Relaxed structures: Fe2OF3

Biaxial strain was applied to Fe2OF3 in the (001) plane. Positive strain is tensile. Indices refer to the conventional cell of the ordered crystal (Cmcm). The atoms and the rest of the lattice relaxed, so that the only stress is the imposed one.

Fe2OF3 (Cmcm), spin-polarized, not the ground state, relaxed in PBE (VASP):
{"group": "Cmcm", "cell": {"a": 7.073, "b": 6.639, "c": 6.175}, "sites": [["F", "4c", 0, 0.2806, 0.75], ["F", "8e", 0.196, 0, 0], ["Fe", "4b", 0, 0.5, 0], ["Fe", "4c", 0, 0.0344, 0.25], ["O", "4c", 0, 0.3204, 0.25]]}

Fe2OF3 (Cmcm), -1% biaxial strain in the (001) plane, spin-polarized, not the ground state, relaxed in PBE (VASP):
{"group": "Cmcm", "cell": {"a": 7.003, "b": 6.572, "c": 6.236}, "sites": [["F", "4c", 0, 0.2807, 0.25], ["F", "8e", 0.1959, 0, 0], ["Fe", "4b", 0, 0.5, 0], ["Fe", "4c", 0, 0.0336, 0.75], ["O", "4c", 0, 0.3211, 0.75]]}

Fe2OF3 (Cmcm), -0.5% biaxial strain in the (001) plane, spin-polarized, not the ground state, relaxed in PBE (VASP):
{"group": "Cmcm", "cell": {"a": 7.038, "b": 6.606, "c": 6.205}, "sites": [["F", "4c", 0, 0.2807, 0.25], ["F", "8e", 0.196, 0, 0], ["Fe", "4b", 0, 0.5, 0], ["Fe", "4c", 0, 0.0339, 0.75], ["O", "4c", 0, 0.3207, 0.75]]}

Fe2OF3 (Cmcm), +0.5% biaxial strain in the (001) plane, spin-polarized, not the ground state, relaxed in PBE (VASP):
{"group": "Cmcm", "cell": {"a": 7.109, "b": 6.672, "c": 6.146}, "sites": [["F", "4c", 0, 0.2807, 0.75], ["F", "8e", 0.1958, 0, 0], ["Fe", "4b", 0, 0.5, 0], ["Fe", "4c", 0, 0.0349, 0.25], ["O", "4c", 0, 0.3201, 0.25]]}

Fe2OF3 (Cmcm), +1% biaxial strain in the (001) plane, spin-polarized, not the ground state, relaxed in PBE (VASP):
{"group": "Cmcm", "cell": {"a": 7.145, "b": 6.705, "c": 6.118}, "sites": [["F", "4c", 0, 0.2809, 0.25], ["F", "8e", 0.1956, 0, 0], ["Fe", "4b", 0, 0.5, 0], ["Fe", "4c", 0, 0.0355, 0.75], ["O", "4c", 0, 0.3198, 0.75]]}

Fe2OF3 (Cmcm), +1% biaxial strain in the (001) plane, other dimensions held, spin-polarized, not the ground state, relaxed in PBE (VASP):
{"group": "Cmcm", "cell": {"a": 7.145, "b": 6.705, "c": 6.175}, "sites": [["F", "4c", 0, 0.2814, 0.25], ["F", "8e", 0.1944, 0, 0], ["Fe", "4b", 0, 0.5, 0], ["Fe", "4c", 0, 0.036, 0.75], ["O", "4c", 0, 0.3209, 0.75]]}
